Relaxed structures: Mg2CdZnO4

A uniaxial stress strained Mg2CdZnO4 along [0001]. Positive strain is tensile. The atoms and the rest of the lattice relaxed, so that the only stress is the imposed one.

Mg2CdZnO4 (R3m), relaxed in PBEsol (Quantum ESPRESSO):
{"group": "R3m", "cell": {"a": 3.065, "c": 30.506}, "sites": [["Cd", "3a", 0, 0, 0.2496], ["Mg", "3a", 0, 0, 0.4958], ["Mg", "3a", 0, 0, 0.75], ["O", "3a", 0, 0, 0.1229], ["O", "3a", 0, 0, 0.3782], ["O", "3a", 0, 0, 0.6322], ["O", "3a", 0, 0, 0.8668], ["Zn", "3a", 0, 0, 0.0044]]}

Mg2CdZnO4 (R3m), relaxed in r2SCAN (VASP):
{"group": "R3m", "cell": {"a": 3.063, "c": 30.535}, "sites": [["Cd", "3a", 0, 0, 0.2495], ["Mg", "3a", 0, 0, 0.4955], ["Mg", "3a", 0, 0, 0.7502], ["O", "3a", 0, 0, 0.1229], ["O", "3a", 0, 0, 0.3787], ["O", "3a", 0, 0, 0.6322], ["O", "3a", 0, 0, 0.8664], ["Zn", "3a", 0, 0, 0.0046]]}

Mg2CdZnO4 (R3m), relaxed in r2SCAN-L (VASP):
{"group": "R3m", "cell": {"a": 3.069, "c": 30.618}, "sites": [["Cd", "3a", 0, 0, 0.7507], ["Mg", "3a", 0, 0, 0.2496], ["Mg", "3a", 0, 0, 0.5046], ["O", "3a", 0, 0, 0.1339], ["O", "3a", 0, 0, 0.3678], ["O", "3a", 0, 0, 0.6209], ["O", "3a", 0, 0, 0.8771], ["Zn", "3a", 0, 0, 0.9953]]}

Mg2CdZnO4 (R3m), +1% uniaxial strain along [0001], relaxed in PBEsol (Quantum ESPRESSO):
{"group": "R3m", "cell": {"a": 3.057, "c": 30.811}, "sites": [["Cd", "3a", 0, 0, 0.2496], ["Mg", "3a", 0, 0, 0.4958], ["Mg", "3a", 0, 0, 0.7501], ["O", "3a", 0, 0, 0.1229], ["O", "3a", 0, 0, 0.3783], ["O", "3a", 0, 0, 0.6322], ["O", "3a", 0, 0, 0.8668], ["Zn", "3a", 0, 0, 0.0044]]}

Mg2CdZnO4 (R3m), +1% uniaxial strain along [0001], relaxed in r2SCAN (VASP):
{"group": "R3m", "cell": {"a": 3.055, "c": 30.84}, "sites": [["Cd", "3a", 0, 0, 0.7506], ["Mg", "3a", 0, 0, 0.2497], ["Mg", "3a", 0, 0, 0.5045], ["O", "3a", 0, 0, 0.1336], ["O", "3a", 0, 0, 0.3678], ["O", "3a", 0, 0, 0.6213], ["O", "3a", 0, 0, 0.8771], ["Zn", "3a", 0, 0, 0.9954]]}

Mg2CdZnO4 (R3m), +2% uniaxial strain along [0001], relaxed in PBEsol (Quantum ESPRESSO):
{"group": "R3m", "cell": {"a": 3.05, "c": 31.116}, "sites": [["Cd", "3a", 0, 0, 0.2496], ["Mg", "3a", 0, 0, 0.4957], ["Mg", "3a", 0, 0, 0.7501], ["O", "3a", 0, 0, 0.1229], ["O", "3a", 0, 0, 0.3783], ["O", "3a", 0, 0, 0.6322], ["O", "3a", 0, 0, 0.8668], ["Zn", "3a", 0, 0, 0.0044]]}

Mg2CdZnO4 (R3m), +2% uniaxial strain along [0001], relaxed in r2SCAN (VASP):
{"group": "R3m", "cell": {"a": 3.048, "c": 31.145}, "sites": [["Cd", "3a", 0, 0, 0.7506], ["Mg", "3a", 0, 0, 0.2497], ["Mg", "3a", 0, 0, 0.5045], ["O", "3a", 0, 0, 0.1336], ["O", "3a", 0, 0, 0.3679], ["O", "3a", 0, 0, 0.6212], ["O", "3a", 0, 0, 0.8771], ["Zn", "3a", 0, 0, 0.9954]]}

Mg2CdZnO4 (R3m), +3% uniaxial strain along [0001], relaxed in PBEsol (Quantum ESPRESSO):
{"group": "R3m", "cell": {"a": 3.043, "c": 31.421}, "sites": [["Cd", "3a", 0, 0, 0.2495], ["Mg", "3a", 0, 0, 0.4957], ["Mg", "3a", 0, 0, 0.7502], ["O", "3a", 0, 0, 0.1229], ["O", "3a", 0, 0, 0.3784], ["O", "3a", 0, 0, 0.6322], ["O", "3a", 0, 0, 0.8667], ["Zn", "3a", 0, 0, 0.0044]]}

Mg2CdZnO4 (R3m), +3% uniaxial strain along [0001], relaxed in r2SCAN (VASP):
{"group": "R3m", "cell": {"a": 3.041, "c": 31.45}, "sites": [["Cd", "3a", 0, 0, 0.2494], ["Mg", "3a", 0, 0, 0.4955], ["Mg", "3a", 0, 0, 0.7504], ["O", "3a", 0, 0, 0.1229], ["O", "3a", 0, 0, 0.3788], ["O", "3a", 0, 0, 0.6321], ["O", "3a", 0, 0, 0.8663], ["Zn", "3a", 0, 0, 0.0047]]}

Mg2CdZnO4 (R3m), +3% uniaxial strain along [0001], relaxed in r2SCAN-L (VASP):
{"group": "R3m", "cell": {"a": 3.046, "c": 31.536}, "sites": [["Cd", "3a", 0, 0, 0.2492], ["Mg", "3a", 0, 0, 0.4953], ["Mg", "3a", 0, 0, 0.7505], ["O", "3a", 0, 0, 0.1229], ["O", "3a", 0, 0, 0.3792], ["O", "3a", 0, 0, 0.6321], ["O", "3a", 0, 0, 0.8659], ["Zn", "3a", 0, 0, 0.0048]]}

Mg2CdZnO4 (R3m), +3% uniaxial strain along [0001], other dimensions held, relaxed in PBEsol (Quantum ESPRESSO):
{"group": "R3m", "cell": {"a": 3.065, "c": 31.421}, "sites": [["Cd", "3a", 0, 0, 0.2496], ["Mg", "3a", 0, 0, 0.4958], ["Mg", "3a", 0, 0, 0.7501], ["O", "3a", 0, 0, 0.1229], ["O", "3a", 0, 0, 0.3782], ["O", "3a", 0, 0, 0.6321], ["O", "3a", 0, 0, 0.8669], ["Zn", "3a", 0, 0, 0.0043]]}

Mg2CdZnO4 (R3m), +3% uniaxial strain along [0001], other dimensions held, relaxed in r2SCAN (VASP):
{"group": "R3m", "cell": {"a": 3.063, "c": 31.45}, "sites": [["Cd", "3a", 0, 0, 0.7506], ["Mg", "3a", 0, 0, 0.2497], ["Mg", "3a", 0, 0, 0.5045], ["O", "3a", 0, 0, 0.1335], ["O", "3a", 0, 0, 0.3679], ["O", "3a", 0, 0, 0.6213], ["O", "3a", 0, 0, 0.8771], ["Zn", "3a", 0, 0, 0.9954]]}
